Relaxed structures: GeSi3O8

In GeSi3O8, every Ge atom was replaced by Ti or Sn. Each began in the structure of GeSi3O8, and the atoms and the lattice relaxed within its symmetry.

GeSi3O8 (Pmmm), relaxed in LDA (GPAW):
{"group": "Pmmm", "cell": {"a": 2.728, "b": 5.973, "c": 5.995}, "sites": [["Ge", "1a", 0, 0, 0], ["O", "2o", 0.5, 0.2048, 0], ["O", "2p", 0.5, 0.3068, 0.5], ["O", "2q", 0, 0, 0.3133], ["O", "2r", 0, 0.5, 0.1941], ["Si", "1d", 0.5, 0, 0.5], ["Si", "1f", 0.5, 0.5, 0], ["Si", "1g", 0, 0.5, 0.5]]}

GeSi3O8 (Pmmm), relaxed in MS-B86bl (VASP):
{"group": "Pmmm", "cell": {"a": 2.731, "b": 6.037, "c": 6.069}, "sites": [["Ge", "1a", 0, 0, 0], ["O", "2o", 0.5, 0.2031, 0], ["O", "2p", 0.5, 0.3081, 0.5], ["O", "2q", 0, 0, 0.3141], ["O", "2r", 0, 0.5, 0.1927], ["Si", "1d", 0.5, 0, 0.5], ["Si", "1f", 0.5, 0.5, 0], ["Si", "1g", 0, 0.5, 0.5]]}

TiSi3O8 (Pmmm), relaxed in LDA (GPAW):
{"group": "Pmmm", "cell": {"a": 2.722, "b": 6.074, "c": 6.094}, "sites": [["O", "2o", 0.5, 0.2116, 0], ["O", "2p", 0.5, 0.3081, 0.5], ["O", "2q", 0, 0, 0.3166], ["O", "2r", 0, 0.5, 0.194], ["Si", "1d", 0.5, 0, 0.5], ["Si", "1f", 0.5, 0.5, 0], ["Si", "1g", 0, 0.5, 0.5], ["Ti", "1a", 0, 0, 0]]}

TiSi3O8 (Pmmm), relaxed in MS-B86bl (VASP):
{"group": "Pmmm", "cell": {"a": 2.741, "b": 6.154, "c": 6.18}, "sites": [["O", "2o", 0.5, 0.212, 0], ["O", "2p", 0.5, 0.3097, 0.5], ["O", "2q", 0, 0, 0.3183], ["O", "2r", 0, 0.5, 0.1924], ["Si", "1d", 0.5, 0, 0.5], ["Si", "1f", 0.5, 0.5, 0], ["Si", "1g", 0, 0.5, 0.5], ["Ti", "1a", 0, 0, 0]]}

SnSi3O8 (Pmmm), relaxed in LDA (GPAW):
{"group": "Pmmm", "cell": {"a": 2.803, "b": 6.107, "c": 6.162}, "sites": [["O", "2o", 0.5, 0.2203, 0], ["O", "2p", 0.5, 0.3081, 0.5], ["O", "2q", 0, 0, 0.3227], ["O", "2r", 0, 0.5, 0.1945], ["Si", "1d", 0.5, 0, 0.5], ["Si", "1f", 0.5, 0.5, 0], ["Si", "1g", 0, 0.5, 0.5], ["Sn", "1a", 0, 0, 0]]}

SnSi3O8 (Pmmm), relaxed in MS-B86bl (VASP):
{"group": "Pmmm", "cell": {"a": 2.819, "b": 6.202, "c": 6.255}, "sites": [["O", "2o", 0.5, 0.2218, 0], ["O", "2p", 0.5, 0.3096, 0.5], ["O", "2q", 0, 0, 0.3242], ["O", "2r", 0, 0.5, 0.1931], ["Si", "1d", 0.5, 0, 0.5], ["Si", "1f", 0.5, 0.5, 0], ["Si", "1g", 0, 0.5, 0.5], ["Sn", "1a", 0, 0, 0]]}

SnSi3O8 (Pmmm), held on the lattice of GeSi3O8, relaxed in LDA (GPAW):
{"group": "Pmmm", "cell": {"a": 2.728, "b": 5.973, "c": 5.995}, "sites": [["O", "2o", 0.5, 0.2223, 0], ["O", "2p", 0.5, 0.3057, 0.5], ["O", "2q", 0, 0, 0.3214], ["O", "2r", 0, 0.5, 0.1973], ["Si", "1d", 0.5, 0, 0.5], ["Si", "1f", 0.5, 0.5, 0], ["Si", "1g", 0, 0.5, 0.5], ["Sn", "1a", 0, 0, 0]]}

SnSi3O8 (Pmmm), held on the lattice of GeSi3O8, relaxed in MS-B86bl (VASP):
{"group": "Pmmm", "cell": {"a": 2.731, "b": 6.038, "c": 6.069}, "sites": [["O", "2o", 0.5, 0.2245, 0], ["O", "2p", 0.5, 0.3066, 0.5], ["O", "2q", 0, 0, 0.3226], ["O", "2r", 0, 0.5, 0.1967], ["Si", "1d", 0.5, 0, 0.5], ["Si", "1f", 0.5, 0.5, 0], ["Si", "1g", 0, 0.5, 0.5], ["Sn", "1a", 0, 0, 0]]}
